Computed properties of ZnAu2Al (Cm)

ZnAu2Al was modelled from MgAu2Al (Cm) by replacing Mg by Zn.

How was it computed?
r2SCAN: meta-GGA DFT, gave the structure
PBEsol: plane-wave DFT, relaxed for itself

Computing times, on virtual CPUs of a shared AMD EPYC server
Method | k-points | One run
r2SCAN | 13×13×9 | 1.7 min on 1 CPU
PBEsol | 13×13×9 | 75 s on 1 CPU
r2SCAN+SOC | 13×13×9 | 2.2 min on 8 CPUs
HSE06 | 11×11×7 | 56 s on 6 CPUs
HISS+SOC | 11×11×7 | 2.9 min on 16 CPUs
One run is the wall time to compute the 4-atom cell from scratch, at fixed geometry with those k-points, plus any analysis of its bands, orbitals and charges, which differs between methods.

The plasma energy is the unscreened one, from the bands' slopes on the Fermi surface, which was sampled on a fine grid of its own, and not on the k-mesh. It is not the plasmon's energy, which is shifted by transitions between bands. Among metals that have been measured, Drude fits to optical data mostly come within 10% of such values for simple and noble metals. They are up to about 40% lower for transition metals and their compounds, and lower still for strongly correlated ones. The mean over directions is a root mean square. Spin-orbit coupling can matter with Au: in tests on metals with 5d elements, it lowered the plasma energy by 5% typically and 17% at most. The product ρλ of resistivity and mean free path follows from the Fermi surface alone, which was sampled on a fine grid of its own, and not on the k-mesh. It assumes one mean free path λ for all electrons, and gives neither ρ nor λ by itself. The smaller it is, the less resistivity a thin film's or wire's surfaces add. As a guide to real films it is rough: among metals that have been measured, fits to resistivity against thickness match it for some, and are larger for most, at times tenfold. The mean over directions is a harmonic one. Spin-orbit coupling can matter with Au: in tests on W and Pt, it raised ρλ by 10 to 25%.

Where are the atoms?
Monoclinic, Cm (No. 8), with a = 9.083 Å, b = 3.342 Å, c = 4.391 Å, β = 104.8°
Zn 2a (0.998, 0, 0.995)
Al 2a (0.243, 0, 0.659)
Au 2a (0.741, 0, 0.151), 2a (0.505, 0, 0.506)

What does the calculation predict?
Property | r2SCAN | PBEsol
Formation energy (eV/atom) | −0.283 | −0.309
Volume per atom (Å³) | 16.10 | 15.82
Drude plasma energy (mean over directions), in eV | 7.24 | 7.10
Resistivity times mean free path, ρλ (mean over directions), in 10⁻¹⁶ Ω m² | 12.0 | 11.9

It has no band gap in r2SCAN. It has none in HSE06 or HISS+SOC either.

What is known of its stability?
At 0 K, the machine-learned potential PET-OMAD-S finds a vibration that is very soft or unstable.